Relaxed structures: Pt3PdSi4

Biaxial strain was applied to Pt3PdSi4 in the (001) plane. Positive strain is tensile. Indices refer to the conventional cell of the ordered crystal (Pm). The atoms and the rest of the lattice relaxed, so that the only stress is the imposed one.

Pt3PdSi4 (Pm), -0.8% biaxial strain in the (001) plane, relaxed in PBE (VASP):
{"group": "Pm", "cell": {"a": 5.602, "b": 3.564, "c": 6.078, "beta": 90.08}, "sites": [["Pd", "1a", 0.4991, 0, 0.6936], ["Pt", "1a", 0.9986, 0, 0.8035], ["Pt", "1b", 0.0005, 0.5, 0.1926], ["Pt", "1b", 0.5017, 0.5, 0.3106], ["Si", "1a", 0.18, 0, 0.4196], ["Si", "1a", 0.6779, 0, 0.0793], ["Si", "1b", 0.3188, 0.5, 0.9215], ["Si", "1b", 0.8235, 0.5, 0.5792]]}

Pt3PdSi4 (Pm), -1.6% biaxial strain in the (001) plane, relaxed in PBE (VASP):
{"group": "Pm", "cell": {"a": 5.557, "b": 3.535, "c": 6.127, "beta": 90.07}, "sites": [["Pd", "1a", 0.5, 0, 0.6932], ["Pt", "1a", 0.9995, 0, 0.8038], ["Pt", "1b", 0.5007, 0.5, 0.3111], ["Pt", "1b", 0.9996, 0.5, 0.1924], ["Si", "1a", 0.1798, 0, 0.421], ["Si", "1a", 0.6772, 0, 0.0776], ["Si", "1b", 0.3196, 0.5, 0.923], ["Si", "1b", 0.8236, 0.5, 0.5779]]}

Pt3PdSi4 (Pm), -2.4% biaxial strain in the (001) plane, relaxed in PBE (VASP):
{"group": "Pm", "cell": {"a": 5.512, "b": 3.506, "c": 6.177, "beta": 90.06}, "sites": [["Pd", "1a", 0.5008, 0, 0.6926], ["Pt", "1a", 0.0002, 0, 0.8041], ["Pt", "1b", 0.4998, 0.5, 0.3118], ["Pt", "1b", 0.9989, 0.5, 0.192], ["Si", "1a", 0.1796, 0, 0.4225], ["Si", "1a", 0.6764, 0, 0.0758], ["Si", "1b", 0.3205, 0.5, 0.9246], ["Si", "1b", 0.8239, 0.5, 0.5765]]}

Pt3PdSi4 (Pm), -2.4% biaxial strain in the (001) plane, other dimensions held, relaxed in PBE (VASP):
{"group": "Pm", "cell": {"a": 5.512, "b": 3.506, "c": 6.031, "beta": 90.1}, "sites": [["Pd", "1a", 0.5027, 0, 0.6916], ["Pt", "1a", 0.0022, 0, 0.8056], ["Pt", "1b", 0.4979, 0.5, 0.3125], ["Pt", "1b", 0.9971, 0.5, 0.1908], ["Si", "1a", 0.1775, 0, 0.4211], ["Si", "1a", 0.6749, 0, 0.0777], ["Si", "1b", 0.3224, 0.5, 0.9223], ["Si", "1b", 0.8254, 0.5, 0.5784]]}
